Relaxed structures: SnGeSe2

Sheets with different numbers of (001) layers were taken from layered SnGeSe2, stacked as in the bulk. Indices refer to the conventional cell of the ordered crystal (P21/m). Each sheet stands free in vacuum, and its atoms and in-plane lattice relaxed.

SnGeSe2 (P21/m), relaxed in rev-vdW-DF2 (VASP):
{"group": "P2_1/m", "cell": {"a": 4.441, "b": 4.044, "c": 11.399, "beta": 90.6}, "sites": [["Ge", "2e", 0.1229, 0.25, 0.8794], ["Se", "2e", 0.0241, 0.25, 0.6542], ["Se", "2e", 0.4959, 0.25, 0.137], ["Sn", "2e", 0.4047, 0.25, 0.3767]]}

A sheet of SnGeSe2 (P21/m), 2 layers, relaxed in rev-vdW-DF2 (VASP):
16
Lattice="4.0467 0 0 0 4.4442 0 0 0 33.0478" pbc="T T F"
Ge 1.012 3.95 6.628
Se 3.035 2.23 6.686
Se 1.012 4.329 9.162
Sn 3.035 1.813 9.416
Sn 1.012 2.589 12.24
Se 3.035 0.042 12.597
Se 1.012 2.148 14.971
Ge 3.035 0.453 15.164
Ge 1.012 3.75 17.884
Se 3.035 2.054 18.076
Se 1.012 4.16 20.451
Sn 3.035 1.614 20.808
Sn 1.012 2.389 23.632
Se 3.035 4.318 23.886
Ge 3.035 0.253 26.419
Se 1.012 1.973 26.361
